Relaxed structures: B

In pure B, one B atom in 48 (7-fold site) was replaced by Co, Ni or Se. All runs used one cell of 48 atoms, in which the atoms and the lattice relaxed.

Co substituting for B (7-fold site) in B (R-3m), 1 in 48, relaxed in r2SCAN:
48
Lattice="4.969 -2.8688 4.1686 -4.9306 -2.7788 4.1843 0.0587 -5.6594 -4.1843" pbc="T T T"
B -0.925 -6.323 -2.411
B 1.069 -6.243 -2.377
B 0.141 -4.476 -2.411
B -1.497 -6.58 -0.741
B 1.7 -6.607 -0.72
B 0.078 -3.851 -0.741
B -2.417 -8.861 0.736
B 2.598 -8.921 0.717
B -0.682 -6.251 0.686
B 4.153 -6.228 0.717
B -3.992 -6.029 0.726
B 0.201 -4.722 0.686
B -1.646 -1.966 0.726
B 1.594 -1.915 0.736
B 1.026 -6.218 0.75
Co -1.58 -4.714 1.548
B -0.952 -9.043 1.767
B 1.148 -9.003 1.783
B 0.108 -7.372 1.79
B 3.499 -4.931 1.783
B 1.567 -4.846 1.79
B -3.577 -4.61 1.84
B 2.484 -3.093 1.767
B -2.668 -3.035 1.84
B -2.394 -8.21 2.401
B 2.642 -8.248 2.381
B 3.592 -6.602 2.381
B -1.388 -6.52 2.361
B 1.505 -6.494 2.426
B -3.352 -6.334 2.379
B 0.081 -3.976 2.361
B -1.062 -2.368 2.379
B 1.041 -2.26 2.401
B -1.491 -9.39 3.44
B -0.838 -5.142 3.42
B 2.515 -2.452 3.44
B 1.723 -9.329 3.46
B 0.033 -6.649 3.454
B 4.069 -5.266 3.46
B -4.087 -5.081 3.485
B 0.903 -5.142 3.454
B -2.515 -2.359 3.485
B -0.011 -7.454 4.919
B -1.584 -4.711 4.878
B 1.579 -4.702 4.919
B -0.063 -6.803 6.609
B -0.981 -5.059 6.557
B 0.988 -4.982 6.609

Co substituting for B (7-fold site) in B (R-3m), 1 in 48, relaxed in PBEsol:
48
Lattice="4.9457 -2.8554 4.1636 -4.9069 -2.7654 4.1788 0.0585 -5.6322 -4.1788" pbc="T T T"
B -0.912 -6.283 -2.409
B 1.057 -6.209 -2.376
B 0.137 -4.466 -2.409
B 1.687 -6.573 -0.723
B -1.489 -6.544 -0.743
B 0.074 -3.837 -0.743
B 2.585 -8.874 0.72
B -2.404 -8.815 0.739
B -0.677 -6.225 0.687
B 4.129 -6.199 0.72
B -3.972 -6.002 0.729
B 0.204 -4.698 0.687
B -1.637 -1.957 0.729
B 1.584 -1.908 0.739
B 1.029 -6.192 0.757
Co -1.575 -4.689 1.542
B -0.937 -8.993 1.763
B 1.133 -8.958 1.78
B 0.112 -7.344 1.789
B 3.476 -4.9 1.78
B 1.567 -4.822 1.789
B -3.556 -4.59 1.837
B 2.471 -3.09 1.763
B -2.651 -3.023 1.837
B -2.385 -8.16 2.398
B 2.626 -8.202 2.379
B 3.567 -6.571 2.379
B -1.386 -6.494 2.356
B 1.515 -6.473 2.429
B -3.326 -6.31 2.377
B 0.082 -3.95 2.356
B -1.046 -2.362 2.377
B 1.026 -2.252 2.398
B -1.482 -9.341 3.432
B 0.036 -6.622 3.446
B -0.837 -5.115 3.41
B 0.904 -5.118 3.446
B 2.501 -2.444 3.432
B 1.711 -9.284 3.452
B 4.047 -5.237 3.452
B -4.066 -5.056 3.478
B -2.503 -2.348 3.478
B -0.012 -7.413 4.917
B -1.575 -4.689 4.874
B 1.566 -4.681 4.917
B -0.973 -5.037 6.549
B -0.061 -6.757 6.603
B 0.973 -4.966 6.603

Ni substituting for B (7-fold site) in B (R-3m), 1 in 48, relaxed in r2SCAN:
48
Lattice="4.9719 -2.8705 4.1645 -4.9393 -2.8033 4.1715 0.0419 -5.6792 -4.1715" pbc="T T T"
B -0.956 -6.301 -2.394
B 1.064 -6.269 -2.373
B 0.082 -4.504 -2.394
B -1.53 -6.589 -0.727
B 1.68 -6.625 -0.722
B 0.044 -3.863 -0.727
B -2.432 -8.907 0.728
B 2.569 -8.938 0.725
B -0.713 -6.29 0.703
B 0.994 -6.229 0.748
B 4.127 -6.238 0.725
B -4.043 -6.1 0.727
B 0.193 -4.72 0.703
B -1.636 -1.932 0.727
B 1.601 -1.923 0.728
Ni -1.603 -4.729 1.57
B -0.967 -9.094 1.766
B 1.116 -9.045 1.787
B 0.101 -7.402 1.792
B 1.564 -4.869 1.792
B 3.494 -4.926 1.787
B -3.578 -4.691 1.813
B 2.495 -3.098 1.766
B -2.624 -3.038 1.813
B -2.406 -8.257 2.396
B 2.596 -8.266 2.394
B -1.401 -6.604 2.356
B 3.56 -6.598 2.394
B 1.503 -6.523 2.423
B -3.408 -6.399 2.373
B 0.121 -3.968 2.356
B -1.06 -2.331 2.373
B 1.05 -2.27 2.396
B -1.517 -9.437 3.437
B 0.024 -6.684 3.445
B -0.83 -5.176 3.414
B 0.904 -5.161 3.445
B 2.516 -2.45 3.437
B 1.687 -9.383 3.461
B 4.072 -5.252 3.461
B -4.096 -5.122 3.468
B -2.509 -2.374 3.468
B -0.016 -7.496 4.909
B -1.59 -4.737 4.859
B 1.586 -4.72 4.909
B -0.982 -5.088 6.545
B -0.055 -6.84 6.584
B 0.999 -5.015 6.584

Ni substituting for B (7-fold site) in B (R-3m), 1 in 48, relaxed in PBEsol:
48
Lattice="4.9496 -2.8576 4.1594 -4.9161 -2.7896 4.166 0.0422 -5.6523 -4.166" pbc="T T T"
B -0.943 -6.266 -2.392
B 1.051 -6.234 -2.372
B 0.081 -4.493 -2.392
B -1.52 -6.555 -0.731
B 1.669 -6.592 -0.725
B 0.043 -3.848 -0.731
B -2.419 -8.861 0.731
B 2.557 -8.891 0.728
B -0.706 -6.264 0.702
B 4.105 -6.21 0.728
B -4.022 -6.071 0.73
B 0.198 -4.698 0.702
B -1.627 -1.924 0.73
B 1.591 -1.916 0.731
B 0.998 -6.204 0.754
Ni -1.595 -4.707 1.562
B -0.952 -9.044 1.762
B 1.103 -9.001 1.785
B 0.103 -7.374 1.791
B 3.472 -4.897 1.785
B 1.564 -4.844 1.791
B -3.559 -4.666 1.81
B 2.482 -3.096 1.762
B -2.612 -3.027 1.81
B -2.398 -8.207 2.393
B 2.583 -8.221 2.392
B -1.398 -6.573 2.354
B 3.537 -6.569 2.392
B 1.51 -6.5 2.426
B -3.38 -6.375 2.372
B 0.12 -3.944 2.354
B -1.043 -2.328 2.372
B 1.035 -2.262 2.393
B -1.507 -9.388 3.428
B 0.028 -6.656 3.438
B -0.828 -5.15 3.405
B 0.905 -5.138 3.438
B 2.503 -2.442 3.428
B 1.677 -9.337 3.453
B 4.051 -5.226 3.453
B -4.075 -5.096 3.461
B -2.498 -2.365 3.461
B -0.018 -7.456 4.906
B -1.58 -4.716 4.857
B 1.574 -4.699 4.906
B -0.974 -5.066 6.536
B -0.054 -6.794 6.579
B 0.983 -4.998 6.579

Se substituting for B (7-fold site) in B (R-3m), 1 in 48, relaxed in r2SCAN:
48
Lattice="4.9292 -2.8459 4.1648 -5.0139 -2.9696 4.18 -0.0648 -5.827 -4.18" pbc="T T T"
B 0.975 -6.427 -2.429
B -1.12 -6.317 -2.379
B -0.168 -4.668 -2.379
B -1.701 -6.73 -0.708
B 1.519 -6.742 -0.748
B -0.101 -3.958 -0.708
B -2.581 -9.216 0.687
B 2.343 -9.063 0.725
B -4.276 -6.519 0.719
B -0.946 -6.45 0.745
B 0.792 -6.321 0.719
B 3.942 -6.295 0.725
B 0.034 -4.752 0.745
B 1.612 -1.954 0.687
B -1.571 -1.834 0.719
Se -1.923 -4.754 1.697
B -1.158 -9.368 1.795
B 0.89 -9.324 1.778
B 0.021 -7.595 1.803
B -3.764 -5.289 1.777
B 1.509 -5.018 1.803
B 3.441 -4.905 1.778
B 2.455 -3.11 1.795
B -2.38 -2.893 1.777
B -2.601 -8.553 2.374
B 2.288 -8.453 2.409
B -1.487 -7.028 2.357
B -3.706 -6.887 2.388
B 1.422 -6.685 2.409
B 3.386 -6.551 2.409
B 0.264 -3.994 2.357
B 1.027 -2.268 2.374
B -0.968 -2.144 2.388
B -0.093 -6.867 3.44
B 0.822 -5.282 3.44
B -1.751 -9.718 3.453
B 1.456 -9.684 3.45
B -4.176 -5.442 3.458
B -0.937 -5.323 3.459
B 4.036 -5.216 3.45
B -2.454 -2.459 3.458
B 2.462 -2.421 3.453
B -0.154 -7.757 4.877
B -1.656 -4.908 4.904
B 1.562 -4.785 4.877
B -0.075 -7.063 6.535
B 1 -5.2 6.535
B -1.1 -5.229 6.576

Se substituting for B (7-fold site) in B (R-3m), 1 in 48, relaxed in PBEsol:
48
Lattice="4.8993 -2.8286 4.1586 -4.9874 -2.9586 4.1736 -0.0686 -5.7985 -4.1736" pbc="T T T"
B 0.951 -6.387 -2.426
B -1.107 -6.292 -2.374
B -0.16 -4.652 -2.374
B -1.69 -6.7 -0.712
B 1.504 -6.707 -0.75
B -0.099 -3.944 -0.712
B -2.573 -9.171 0.691
B 2.325 -9.01 0.729
B -4.253 -6.493 0.72
B -0.939 -6.419 0.743
B 0.793 -6.296 0.727
B 3.91 -6.265 0.729
B 0.034 -4.735 0.743
B 1.6 -1.944 0.691
B -1.559 -1.828 0.72
Se -1.918 -4.731 1.686
B -1.143 -9.322 1.79
B 0.87 -9.27 1.776
B 0.004 -7.56 1.798
B -3.752 -5.261 1.774
B 1.494 -4.98 1.798
B 3.407 -4.875 1.776
B 2.446 -3.106 1.79
B -2.375 -2.877 1.774
B -2.592 -8.514 2.37
B 2.277 -8.397 2.408
B -1.504 -6.982 2.364
B -3.663 -6.859 2.387
B 1.41 -6.652 2.408
B 3.355 -6.531 2.408
B 0.239 -3.964 2.364
B 1.021 -2.255 2.37
B -0.947 -2.155 2.387
B -1.742 -9.673 3.444
B 1.443 -9.629 3.442
B -0.098 -6.834 3.431
B -0.942 -5.294 3.444
B 0.813 -5.255 3.431
B 4.004 -5.192 3.442
B 2.45 -2.413 3.444
B -4.152 -5.417 3.451
B -2.441 -2.453 3.451
B -0.165 -7.718 4.87
B -1.646 -4.888 4.899
B 1.545 -4.756 4.87
B -0.087 -7.016 6.527
B 0.976 -5.174 6.527
B -1.083 -5.213 6.565
